Relaxed structures: ZrSnPtS6

Shear strain was applied to ZrSnPtS6 between [11-20] and [1-100]. The strain is the decrease of the right angle between them, in hundredths of a radian. Only the atoms relaxed in the strained cells.

ZrSnPtS6 (P3m1), relaxed in rev-vdW-DF2 (CP2K):
{"group": "P3m1", "cell": {"a": 3.654, "c": 16.653}, "sites": [["Pt", "1a", 0, 0, 0.3329], ["S", "1b", "1/3", "2/3", 0.1], ["S", "1b", "1/3", "2/3", 0.4051], ["S", "1b", "1/3", "2/3", 0.7466], ["S", "1c", "2/3", "1/3", 0.2611], ["S", "1c", "2/3", "1/3", 0.5701], ["S", "1c", "2/3", "1/3", 0.9173], ["Sn", "1a", 0, 0, 0.0086], ["Zr", "1a", 0, 0, 0.6584]]}

ZrSnPtS6 (P3m1), +0.75% shear strain between [11-20] and [1-100], relaxed in r2SCAN+D3(BJ) (our DFT code):
9
Lattice="1.8217 3.1418 0 1.7982 -3.1282 0 0 0 -16.9509" pbc="T T T"
S 1.809 1.052 -15.605
S 1.814 -1.038 -12.622
Zr 0.005 0 -11.157
S 1.815 1.052 -9.692
S 1.809 -1.038 -6.852
Pt 3.619 0.013 -5.664
S 1.809 1.052 -4.477
S 1.803 -1.038 -1.605
Sn 3.616 0.014 -0.129

ZrSnPtS6 (P3m1), +0.75% shear strain between [11-20] and [1-100], relaxed in rVV10 (our DFT code):
9
Lattice="1.8533 3.1961 0 1.8293 -3.1823 0 0 0 -16.7843" pbc="T T T"
S 1.84 1.069 -15.42
S 1.847 -1.056 -12.519
Zr 0.006 0.001 -11.05
S 1.848 1.071 -9.579
S 1.84 -1.056 -6.802
Pt 3.681 0.014 -5.59
S 1.84 1.07 -4.38
S 1.833 -1.057 -1.654
Sn 3.678 0.013 -0.144

ZrSnPtS6 (P3m1), +0.75% shear strain between [11-20] and [1-100], relaxed in HSE06+D3(BJ) (our DFT code):
9
Lattice="1.8024 3.1085 0 1.7792 -3.0951 0 0 0 -16.2812" pbc="T T T"
S 1.79 1.041 -14.953
S 1.796 -1.027 -12.171
Zr 0.005 0 -10.707
S 1.796 1.041 -9.242
S 1.79 -1.027 -6.613
Pt 3.58 0.013 -5.436
S 1.789 1.041 -4.261
S 1.784 -1.027 -1.603
Sn 3.578 0.013 -0.138

ZrSnPtS6 (P3m1), +0.75% shear strain between [11-20] and [1-100], relaxed in rev-vdW-DF2 (CP2K):
9
Lattice="1.839 3.1715 0 1.8152 -3.1578 0 0 0 -16.6505" pbc="T T T"
S 1.827 1.061 -15.273
S 1.832 -1.048 -12.431
Zr 0.005 0 -10.962
S 1.833 1.062 -9.491
S 1.826 -1.048 -6.745
Pt 3.653 0.014 -5.544
S 1.826 1.062 -4.347
S 1.821 -1.049 -1.665
Sn 3.651 0.013 -0.143

ZrSnPtS6 (P3m1), +1.5% shear strain between [11-20] and [1-100], relaxed in r2SCAN+D3(BJ) (our DFT code):
9
Lattice="1.8335 3.1486 0 1.7865 -3.1214 0 0 0 -16.9509" pbc="T T T"
S 1.809 1.059 -15.605
S 1.819 -1.032 -12.622
Zr 0.009 0 -11.157
S 1.821 1.058 -9.692
S 1.808 -1.031 -6.852
Pt 3.618 0.027 -5.664
S 1.808 1.059 -4.477
S 1.796 -1.031 -1.605
Sn 3.612 0.027 -0.129

ZrSnPtS6 (P3m1), +1.5% shear strain between [11-20] and [1-100], relaxed in rVV10 (our DFT code):
9
Lattice="1.8652 3.203 0 1.8174 -3.1754 0 0 0 -16.7843" pbc="T T T"
S 1.84 1.076 -15.42
S 1.852 -1.049 -12.519
Zr 0.011 0.001 -11.05
S 1.854 1.078 -9.579
S 1.838 -1.049 -6.803
Pt 3.68 0.028 -5.59
S 1.839 1.077 -4.38
S 1.825 -1.05 -1.654
Sn 3.674 0.026 -0.144

ZrSnPtS6 (P3m1), +1.5% shear strain between [11-20] and [1-100], relaxed in HSE06+D3(BJ) (our DFT code):
9
Lattice="1.8141 3.1152 0 1.7675 -3.0883 0 0 0 -16.2812" pbc="T T T"
S 1.79 1.047 -14.953
S 1.8 -1.021 -12.172
Zr 0.01 0 -10.707
S 1.802 1.047 -9.243
S 1.789 -1.02 -6.613
Pt 3.579 0.027 -5.436
S 1.787 1.048 -4.26
S 1.777 -1.021 -1.603
Sn 3.574 0.027 -0.138

ZrSnPtS6 (P3m1), +1.5% shear strain between [11-20] and [1-100], relaxed in rev-vdW-DF2 (CP2K):
9
Lattice="1.8508 3.1784 0 1.8034 -3.1509 0 0 0 -16.6505" pbc="T T T"
S 1.827 1.068 -15.273
S 1.836 -1.041 -12.431
Zr 0.008 0 -10.962
S 1.837 1.069 -9.491
S 1.824 -1.041 -6.745
Pt 3.652 0.028 -5.544
S 1.825 1.069 -4.347
S 1.814 -1.042 -1.665
Sn 3.648 0.026 -0.143

ZrSnPtS6 (P3m1), +2.25% shear strain between [11-20] and [1-100], relaxed in r2SCAN+D3(BJ) (our DFT code):
9
Lattice="1.8452 3.1553 0 1.7747 -3.1146 0 0 0 -16.9509" pbc="T T T"
S 1.809 1.066 -15.605
S 1.823 -1.025 -12.622
Zr 0.014 0 -11.157
S 1.826 1.065 -9.692
S 1.807 -1.025 -6.852
Pt 3.617 0.041 -5.664
S 1.807 1.066 -4.476
S 1.789 -1.025 -1.605
Sn 3.609 0.041 -0.13

ZrSnPtS6 (P3m1), +2.25% shear strain between [11-20] and [1-100], relaxed in rVV10 (our DFT code):
9
Lattice="1.8772 3.21 0 1.8054 -3.1685 0 0 0 -16.7843" pbc="T T T"
S 1.839 1.083 -15.42
S 1.856 -1.042 -12.519
Zr 0.016 0 -11.05
S 1.86 1.084 -9.579
S 1.837 -1.042 -6.803
Pt 3.679 0.042 -5.59
S 1.838 1.085 -4.38
S 1.818 -1.044 -1.654
Sn 3.669 0.04 -0.144

ZrSnPtS6 (P3m1), +2.25% shear strain between [11-20] and [1-100], relaxed in HSE06+D3(BJ) (our DFT code):
9
Lattice="1.8257 3.1219 0 1.7559 -3.0816 0 0 0 -16.2812" pbc="T T T"
S 1.789 1.054 -14.953
S 1.805 -1.014 -12.172
Zr 0.015 0 -10.708
S 1.808 1.054 -9.243
S 1.789 -1.013 -6.613
Pt 3.578 0.041 -5.436
S 1.785 1.055 -4.26
S 1.77 -1.014 -1.603
Sn 3.57 0.04 -0.137

ZrSnPtS6 (P3m1), +2.25% shear strain between [11-20] and [1-100], relaxed in rev-vdW-DF2 (CP2K):
9
Lattice="1.8627 3.1852 0 1.7915 -3.1441 0 0 0 -16.6505" pbc="T T T"
S 1.827 1.075 -15.273
S 1.84 -1.034 -12.431
Zr 0.013 0 -10.962
S 1.842 1.076 -9.491
S 1.823 -1.034 -6.745
Pt 3.651 0.042 -5.544
S 1.824 1.076 -4.347
S 1.808 -1.036 -1.665
Sn 3.644 0.04 -0.143
